Monoclinic CdGePSb from first principles

CdGePSb was built from CdGePAs (I212121) by replacing As by Sb, then rearranging the P and Sb atoms into a pattern of space group P1.

Method
Structure relaxed by r2SCAN in the program VASP. Also run on that structure: the hybrid HSE06 (VASP). Relaxed separately: PBEsol (Quantum ESPRESSO) and the machine-learned potential MACE-MPA-0+D3(BJ).

Computing times, on virtual CPUs of a shared AMD EPYC server
Method | k-points | One run
r2SCAN (VASP) | 4×4×3 | not given
r2SCAN (GPAW) | 4×4×3 | 18 min on 8 CPUs
PBEsol (Quantum ESPRESSO) | 4×4×3 | not given
HLE17 (VASP) | 4×4×3 | not given
PBE0 (VASP) | 2×2×2 | not given
HSE06 (VASP) | 2×2×2 | not given
MACE-MPA-0+D3(BJ) | n/a | under 1 s on 1 CPU
One run is the wall time to compute the 16-atom cell from scratch, at fixed geometry with those k-points, plus any analysis of its bands, orbitals and charges, which differs between methods.

Spin-orbit coupling is left out of the properties listed below, though the crystal holds Sb. The formation energy's elemental references include orthorhombic P. A review of the runs doubts the band gap from HSE06 (VASP), as the k-points may have missed a band edge, or a crossing of bands.

Structure
data_CdGePSb
_symmetry_space_group_name_H-M 'Pc'
_symmetry_Int_Tables_number 7
_cell_length_a 7.238
_cell_length_b 8.603
_cell_length_c 7.207
_cell_angle_alpha 90
_cell_angle_beta 106.5
_cell_angle_gamma 90
loop_
_atom_site_label
_atom_site_fract_x
_atom_site_fract_y
_atom_site_fract_z
P1 0.1058 0.1446 0.6025
Sb1 0.6125 0.6279 0.1201
Sb2 0.6298 0.1122 0.1313
P2 0.1467 0.3917 0.1452
Ge1 0.2321 0.3782 0.4978
Ge2 0.7674 0.1319 0.5045
Cd1 0.7853 0.3704 0.0148
Cd2 0.2203 0.1239 0.9839

Properties
Property | r2SCAN | HSE06 | PBEsol | MACE-MPA-0+D3(BJ)
Band gap (eV) | 0.03 | 0.12 | 0.00 | n/a
Formation energy (eV/atom) | −0.017 | n/a | 0.048 | 0.059
Volume per atom (Å³) | 26.89 | n/a | 26.35 | 26.10
Bulk modulus (GPa) | n/a | n/a | n/a | 43

Stability
At 0 K, MACE-MPA-0+D3(BJ) finds no imaginary vibration in a supercell of 32 atoms. In r2SCAN another ordering, of space group Cc, lies 44 meV/atom lower.